Relaxed structures: AlN

A uniaxial stress strained a sheet of AlN along a shortest lattice vector. Positive strain is tensile. The atoms and the rest of the lattice relaxed, so that the only stress is the imposed one.

A sheet of AlN, -1.6% uniaxial strain along a shortest lattice vector, relaxed in PBEsol (Quantum ESPRESSO):
2
Lattice="3.0664 0 0 -1.5332 2.7189 0 0 0 13" pbc="T T F"
N 1.533 0.915 6.5
Al 1.533 2.71 6.5

A sheet of AlN, -0.8% uniaxial strain along a shortest lattice vector, relaxed in PBEsol (Quantum ESPRESSO):
2
Lattice="3.0913 0 0 -1.5456 2.7089 0 0 0 13" pbc="T T F"
N 1.546 0.907 6.5
Al 1.546 2.704 6.5

A sheet of AlN, +0.8% uniaxial strain along a shortest lattice vector, relaxed in PBEsol (Quantum ESPRESSO):
2
Lattice="3.1412 0 0 -1.5706 2.6884 0 0 0 13" pbc="T T F"
Al 0 0.004 6.5
N 1.571 0.892 6.5

A sheet of AlN, +1.6% uniaxial strain along a shortest lattice vector, relaxed in PBEsol (Quantum ESPRESSO):
2
Lattice="3.1661 0 0 -1.583 2.6779 0 0 0 13" pbc="T T F"
Al 0 0.009 6.5
N 1.583 0.884 6.5

A sheet of AlN, +1.6% uniaxial strain along a shortest lattice vector, other dimensions held, relaxed in PBEsol (Quantum ESPRESSO):
2
Lattice="3.1661 0 0 -1.583 2.6987 0 0 0 13" pbc="T T F"
Al 0 0.006 6.5
N 1.583 0.894 6.5
